Relaxed structures: Hf5N4

In Hf5N4, every Hf atom was replaced by Ti or Zr. Each began in the structure of Hf5N4, and the atoms and the lattice relaxed within its symmetry.

Zr5N4 (I4/m), relaxed in PBEsol (VASP):
{"group": "I4/m", "cell": {"a": 7.202, "c": 4.571}, "sites": [["N", "8h", 0.1005, 0.6987, 0], ["Zr", "2a", 0, 0, 0], ["Zr", "8h", 0.1075, 0.6898, 0.5]]}

Ti5N4 (I4/m), held on the lattice of Hf5N4, relaxed in r2SCAN (VASP):
{"group": "I4/m", "cell": {"a": 7.093, "c": 4.559}, "sites": [["N", "8h", 0.1002, 0.7057, 0], ["Ti", "2a", 0, 0, 0], ["Ti", "8h", 0.1252, 0.6756, 0.5]]}

Ti5N4 (I4/m), held on the lattice of Hf5N4, relaxed in PBEsol (VASP):
{"group": "I4/m", "cell": {"a": 7.075, "c": 4.516}, "sites": [["N", "8h", 0.1008, 0.7065, 0], ["Ti", "2a", 0, 0, 0], ["Ti", "8h", 0.1262, 0.6742, 0.5]]}
